Relaxed structures: Ba2Rh3PdSb4

In Ba2Rh3PdSb4, one Sb atom in 12 (site 2 of 3) was replaced by Ge, As or Cd. All runs used one cell of 30 atoms, in which the atoms and the lattice relaxed.

Ba2Rh3PdSb4 (C222), relaxed in r2SCAN:
{"group": "C222", "cell": {"a": 6.68, "b": 6.715, "c": 10.483}, "sites": [["Ba", "4k", 0.25, 0.25, 0.2489], ["Pd", "2b", 0, 0.5, 0], ["Rh", "2a", 0, 0, 0], ["Rh", "4k", 0.25, 0.25, 0.6175], ["Sb", "2c", 0, 0.5, 0.5], ["Sb", "2d", 0, 0, 0.5], ["Sb", "4k", 0.25, 0.25, 0.8753]]}

Ba2Rh3PdSb4 (C222), relaxed in PBEsol:
{"group": "C222", "cell": {"a": 6.588, "b": 6.628, "c": 10.434}, "sites": [["Ba", "4k", 0.25, 0.25, 0.2496], ["Pd", "2b", 0, 0.5, 0], ["Rh", "2a", 0, 0, 0], ["Rh", "4k", 0.25, 0.25, 0.6197], ["Sb", "2c", 0, 0.5, 0.5], ["Sb", "2d", 0, 0, 0.5], ["Sb", "4k", 0.25, 0.25, 0.8743]]}

Ba2Rh3PdSb4 (C222), relaxed in HSE12s:
{"group": "C222", "cell": {"a": 6.697, "b": 6.711, "c": 10.275}, "sites": [["Ba", "4k", 0.25, 0.25, 0.7503], ["Pd", "2b", 0, 0.5, 0], ["Rh", "2a", 0, 0, 0], ["Rh", "4k", 0.25, 0.25, 0.3842], ["Sb", "2c", 0, 0.5, 0.5], ["Sb", "2d", 0, 0, 0.5], ["Sb", "4k", 0.25, 0.25, 0.1207]]}

Ba2Rh3PdSb4 (started in C222), relaxed in HSE06:
{"group": "P-4m2", "cell": {"a": 4.732, "c": 10.341}, "sites": [["Ba", "2g", 0, 0.5, 0.25], ["Pd", "1b", 0.5, 0.5, 0], ["Rh", "1a", 0, 0, 0], ["Rh", "2g", 0, 0.5, 0.6166], ["Sb", "1c", 0.5, 0.5, 0.5], ["Sb", "1d", 0, 0, 0.5], ["Sb", "2g", 0, 0.5, 0.8778]]}

Ge substituting for Sb (site 2 of 3) in Ba2Rh3PdSb4 (C222), 1 in 12, relaxed in r2SCAN:
{"group": "C222", "cell": {"a": 6.68, "b": 19.93, "c": 10.479}, "sites": [["Ba", "4k", 0.25, 0.25, 0.2498], ["Ba", "8l", 0.2484, 0.0827, 0.7497], ["Ge", "2d", 0, 0, 0.5], ["Pd", "2b", 0, 0.5, 0], ["Pd", "4g", 0, 0.1661, 0], ["Rh", "2a", 0, 0, 0], ["Rh", "4g", 0, 0.3339, 0], ["Rh", "4k", 0.25, 0.25, 0.6168], ["Rh", "8l", 0.2414, 0.0798, 0.3845], ["Sb", "2c", 0, 0.5, 0.5], ["Sb", "4h", 0, 0.1656, 0.5], ["Sb", "4h", 0, 0.335, 0.5], ["Sb", "4k", 0.25, 0.25, 0.8748], ["Sb", "8l", 0.2496, 0.083, 0.1263]]}

Ge substituting for Sb (site 2 of 3) in Ba2Rh3PdSb4 (C222), 1 in 12, relaxed in PBEsol:
{"group": "C222", "cell": {"a": 6.582, "b": 19.678, "c": 10.435}, "sites": [["Ba", "4k", 0.25, 0.25, 0.2506], ["Ba", "8l", 0.2485, 0.0828, 0.7489], ["Ge", "2d", 0, 0, 0.5], ["Pd", "2b", 0, 0.5, 0], ["Pd", "4g", 0, 0.1661, 0], ["Rh", "2a", 0, 0, 0], ["Rh", "4g", 0, 0.3338, 0], ["Rh", "4k", 0.25, 0.25, 0.6188], ["Rh", "8l", 0.2415, 0.0799, 0.3825], ["Sb", "2c", 0, 0.5, 0.5], ["Sb", "4h", 0, 0.1656, 0.5], ["Sb", "4h", 0, 0.3349, 0.5], ["Sb", "4k", 0.25, 0.25, 0.8734], ["Sb", "8l", 0.2498, 0.0831, 0.1276]]}

Ge substituting for Sb (site 2 of 3) in Ba2Rh3PdSb4 (C222), 1 in 12, relaxed in HSE12s:
{"group": "C222", "cell": {"a": 6.661, "b": 19.985, "c": 10.292}, "sites": [["Ba", "4k", 0.25, 0.25, 0.25], ["Ba", "8l", 0.2489, 0.083, 0.7491], ["Ge", "2d", 0, 0, 0.5], ["Pd", "2b", 0, 0.5, 0], ["Pd", "4g", 0, 0.1649, 0], ["Rh", "2a", 0, 0, 0], ["Rh", "4g", 0, 0.3355, 0], ["Rh", "4k", 0.25, 0.25, 0.6162], ["Rh", "8l", 0.2422, 0.0802, 0.3859], ["Sb", "2c", 0, 0.5, 0.5], ["Sb", "4h", 0, 0.1658, 0.5], ["Sb", "4h", 0, 0.3347, 0.5], ["Sb", "4k", 0.25, 0.25, 0.8802], ["Sb", "8l", 0.2491, 0.0824, 0.124]]}

Ge substituting for Sb (site 2 of 3) in Ba2Rh3PdSb4 (C222), 1 in 12, relaxed in HSE06:
{"group": "C222", "cell": {"a": 6.667, "b": 19.89, "c": 10.366}, "sites": [["Ba", "4k", 0.25, 0.25, 0.2506], ["Ba", "8l", 0.2488, 0.0829, 0.7489], ["Ge", "2d", 0, 0, 0.5], ["Pd", "2b", 0, 0.5, 0], ["Pd", "4g", 0, 0.1656, 0], ["Rh", "2a", 0, 0, 0], ["Rh", "4g", 0, 0.3347, 0], ["Rh", "4k", 0.25, 0.25, 0.6166], ["Rh", "8l", 0.2423, 0.0801, 0.385], ["Sb", "2c", 0, 0.5, 0.5], ["Sb", "4h", 0, 0.1657, 0.5], ["Sb", "4h", 0, 0.3348, 0.5], ["Sb", "4k", 0.25, 0.25, 0.8776], ["Sb", "8l", 0.2492, 0.0827, 0.1251]]}

As substituting for Sb (site 2 of 3) in Ba2Rh3PdSb4 (C222), 1 in 12, relaxed in r2SCAN:
{"group": "C222", "cell": {"a": 6.698, "b": 19.984, "c": 10.426}, "sites": [["As", "2d", 0, 0, 0.5], ["Ba", "4k", 0.25, 0.25, 0.2494], ["Ba", "8l", 0.2461, 0.0821, 0.7479], ["Pd", "2b", 0, 0.5, 0], ["Pd", "4g", 0, 0.1656, 0], ["Rh", "2a", 0, 0, 0], ["Rh", "4g", 0, 0.3337, 0], ["Rh", "4k", 0.25, 0.25, 0.6172], ["Rh", "8l", 0.2415, 0.0804, 0.3871], ["Sb", "2c", 0, 0.5, 0.5], ["Sb", "4h", 0, 0.167, 0.5], ["Sb", "4h", 0, 0.3349, 0.5], ["Sb", "4k", 0.25, 0.25, 0.8756], ["Sb", "8l", 0.2486, 0.4169, 0.1267]]}

As substituting for Sb (site 2 of 3) in Ba2Rh3PdSb4 (C222), 1 in 12, relaxed in PBEsol:
{"group": "C222", "cell": {"a": 6.6, "b": 19.706, "c": 10.393}, "sites": [["As", "2d", 0, 0, 0.5], ["Ba", "4k", 0.25, 0.25, 0.2503], ["Ba", "8l", 0.2464, 0.0823, 0.7471], ["Pd", "2b", 0, 0.5, 0], ["Pd", "4g", 0, 0.1654, 0], ["Rh", "2a", 0, 0, 0], ["Rh", "4g", 0, 0.3339, 0], ["Rh", "4k", 0.25, 0.25, 0.6195], ["Rh", "8l", 0.2409, 0.0802, 0.3847], ["Sb", "2c", 0, 0.5, 0.5], ["Sb", "4h", 0, 0.1669, 0.5], ["Sb", "4h", 0, 0.3349, 0.5], ["Sb", "4k", 0.25, 0.25, 0.8746], ["Sb", "8l", 0.2486, 0.417, 0.1282]]}

As substituting for Sb (site 2 of 3) in Ba2Rh3PdSb4 (C222), 1 in 12, relaxed in HSE12s:
{"group": "C222", "cell": {"a": 6.679, "b": 20.063, "c": 10.231}, "sites": [["As", "2d", 0, 0, 0.5], ["Ba", "4k", 0.25, 0.25, 0.2503], ["Ba", "8l", 0.2457, 0.0819, 0.7472], ["Pd", "2b", 0, 0.5, 0], ["Pd", "4g", 0, 0.166, 0], ["Rh", "2a", 0, 0, 0], ["Rh", "4g", 0, 0.3334, 0], ["Rh", "4k", 0.25, 0.25, 0.6155], ["Rh", "8l", 0.2416, 0.0805, 0.3887], ["Sb", "2c", 0, 0.5, 0.5], ["Sb", "4h", 0, 0.167, 0.5], ["Sb", "4h", 0, 0.3349, 0.5], ["Sb", "4k", 0.25, 0.25, 0.879], ["Sb", "8l", 0.2488, 0.4168, 0.1224]]}

As substituting for Sb (site 2 of 3) in Ba2Rh3PdSb4 (C222), 1 in 12, relaxed in HSE06:
{"group": "C222", "cell": {"a": 6.675, "b": 19.991, "c": 10.302}, "sites": [["As", "2d", 0, 0, 0.5], ["Ba", "4k", 0.25, 0.25, 0.2506], ["Ba", "8l", 0.246, 0.082, 0.7468], ["Pd", "2b", 0, 0.5, 0], ["Pd", "4g", 0, 0.1658, 0], ["Rh", "2a", 0, 0, 0], ["Rh", "4g", 0, 0.3336, 0], ["Rh", "4k", 0.25, 0.25, 0.6164], ["Rh", "8l", 0.2418, 0.0805, 0.3879], ["Sb", "2c", 0, 0.5, 0.5], ["Sb", "4h", 0, 0.1669, 0.5], ["Sb", "4h", 0, 0.3349, 0.5], ["Sb", "4k", 0.25, 0.25, 0.8777], ["Sb", "8l", 0.2487, 0.4169, 0.1242]]}

Cd substituting for Sb (site 2 of 3) in Ba2Rh3PdSb4 (C222), 1 in 12, relaxed in r2SCAN:
{"group": "C222", "cell": {"a": 6.709, "b": 20.021, "c": 10.488}, "sites": [["Ba", "4k", 0.25, 0.25, 0.2475], ["Ba", "8l", 0.2472, 0.416, 0.7524], ["Cd", "2d", 0, 0, 0.5], ["Pd", "2b", 0, 0.5, 0], ["Pd", "4g", 0, 0.1663, 0], ["Rh", "2a", 0, 0, 0], ["Rh", "4g", 0, 0.335, 0], ["Rh", "4k", 0.25, 0.25, 0.6178], ["Rh", "8l", 0.2406, 0.4146, 0.3778], ["Sb", "2c", 0, 0.5, 0.5], ["Sb", "4h", 0, 0.1636, 0.5], ["Sb", "4h", 0, 0.3312, 0.5], ["Sb", "4k", 0.25, 0.25, 0.8758], ["Sb", "8l", 0.248, 0.0828, 0.1249]]}

Cd substituting for Sb (site 2 of 3) in Ba2Rh3PdSb4 (C222), 1 in 12, relaxed in PBEsol:
{"group": "C222", "cell": {"a": 6.622, "b": 19.764, "c": 10.431}, "sites": [["Ba", "4k", 0.25, 0.25, 0.2483], ["Ba", "8l", 0.2478, 0.4163, 0.7518], ["Cd", "2d", 0, 0, 0.5], ["Pd", "2b", 0, 0.5, 0], ["Pd", "4g", 0, 0.1667, 0], ["Rh", "2a", 0, 0, 0], ["Rh", "4g", 0, 0.3344, 0], ["Rh", "4k", 0.25, 0.25, 0.6194], ["Rh", "8l", 0.2408, 0.4147, 0.3765], ["Sb", "2c", 0, 0.5, 0.5], ["Sb", "4h", 0, 0.1637, 0.5], ["Sb", "4h", 0, 0.3313, 0.5], ["Sb", "4k", 0.25, 0.25, 0.8742], ["Sb", "8l", 0.2482, 0.083, 0.1254]]}

Cd substituting for Sb (site 2 of 3) in Ba2Rh3PdSb4 (C222), 1 in 12, relaxed in HSE12s:
{"group": "C222", "cell": {"a": 6.698, "b": 20.112, "c": 10.287}, "sites": [["Ba", "4k", 0.25, 0.25, 0.2467], ["Ba", "8l", 0.2452, 0.4143, 0.7514], ["Cd", "2d", 0, 0, 0.5], ["Pd", "2b", 0, 0.5, 0], ["Pd", "4g", 0, 0.1625, 0], ["Rh", "2a", 0, 0, 0], ["Rh", "4g", 0, 0.3403, 0], ["Rh", "4k", 0.25, 0.25, 0.6192], ["Rh", "8l", 0.2398, 0.4136, 0.3802], ["Sb", "2c", 0, 0.5, 0.5], ["Sb", "4h", 0, 0.1648, 0.5], ["Sb", "4h", 0, 0.3303, 0.5], ["Sb", "4k", 0.25, 0.25, 0.8856], ["Sb", "8l", 0.2468, 0.0808, 0.1246]]}

Cd substituting for Sb (site 2 of 3) in Ba2Rh3PdSb4 (C222), 1 in 12, relaxed in HSE06:
{"group": "C222", "cell": {"a": 6.693, "b": 20.113, "c": 10.333}, "sites": [["Ba", "4k", 0.25, 0.25, 0.2462], ["Ba", "8l", 0.2449, 0.4141, 0.7508], ["Cd", "2d", 0, 0, 0.5], ["Pd", "2b", 0, 0.5, 0], ["Pd", "4g", 0, 0.1616, 0], ["Rh", "2a", 0, 0, 0], ["Rh", "4g", 0, 0.3419, 0], ["Rh", "4k", 0.25, 0.25, 0.621], ["Rh", "8l", 0.2402, 0.4136, 0.3804], ["Sb", "2c", 0, 0.5, 0.5], ["Sb", "4h", 0, 0.1652, 0.5], ["Sb", "4h", 0, 0.3299, 0.5], ["Sb", "4k", 0.25, 0.25, 0.8865], ["Sb", "8l", 0.2463, 0.0803, 0.1261]]}
